Relaxed structures: WMoTe4

One point defect at a time was put into WMoTe4: Te-on-Mo antisite; W vacancy; Mo-on-W antisite. The perfect cell has 24 atoms. Its lattice was held, and the atoms relaxed.

A neutral Te-on-Mo antisite in WMoTe4 (Pmma), 24-atom cell, spin-polarized, relaxed in rev-vdW-DF2 (VASP):
{"group": "Amm2", "cell": {"a": 14.084, "b": 7.072, "c": 12.251}, "sites": [["Mo", "2a", 0, 0, 0.0885], ["Mo", "2a", 0, 0, 0.5858], ["Mo", "2b", 0.5, 0, 0.8908], ["Te", "2b", 0.5, 0, 0.3595], ["Te", "4c", 0.1257, 0, 0.9207], ["Te", "4c", 0.128, 0, 0.4181], ["Te", "4c", 0.3705, 0, 0.5879], ["Te", "4c", 0.3883, 0, 0.0873], ["Te", "8f", 0.1301, 0.2497, 0.6668], ["Te", "8f", 0.3423, 0.2127, 0.8309], ["W", "4d", 0, 0.2492, 0.3323], ["W", "4e", 0.5, 0.2162, 0.6961]]}

A neutral W vacancy in WMoTe4 (Pmma), 24-atom cell, relaxed in rev-vdW-DF2 (VASP):
{"group": "Amm2", "cell": {"a": 14.084, "b": 7.072, "c": 12.251}, "sites": [["Mo", "4d", 0, 0.24, 0.8377], ["Mo", "4e", 0.5, 0.2499, 0.6662], ["Te", "4c", 0.1247, 0, 0.4222], ["Te", "4c", 0.1344, 0, 0.9151], ["Te", "4c", 0.3706, 0, 0.5837], ["Te", "4c", 0.3706, 0, 0.0836], ["Te", "8f", 0.1246, 0.247, 0.6649], ["Te", "8f", 0.371, 0.2496, 0.333], ["W", "2a", 0, 0, 0.074], ["W", "2b", 0.5, 0, 0.4174], ["W", "2b", 0.5, 0, 0.9171]]}

A neutral Mo-on-W antisite in WMoTe4 (Pmma), 24-atom cell, relaxed in rev-vdW-DF2 (VASP):
{"group": "Amm2", "cell": {"a": 14.084, "b": 7.072, "c": 12.251}, "sites": [["Mo", "2a", 0, 0, 0.583], ["Mo", "4d", 0, 0.2495, 0.3335], ["Mo", "4e", 0.5, 0.25, 0.1663], ["Te", "4c", 0.129, 0, 0.9165], ["Te", "4c", 0.1291, 0, 0.4167], ["Te", "4c", 0.3707, 0, 0.0836], ["Te", "4c", 0.3708, 0, 0.5836], ["Te", "8f", 0.129, 0.2496, 0.6668], ["Te", "8f", 0.371, 0.25, 0.333], ["W", "2a", 0, 0, 0.0833], ["W", "2b", 0.5, 0, 0.4171], ["W", "2b", 0.5, 0, 0.9171]]}
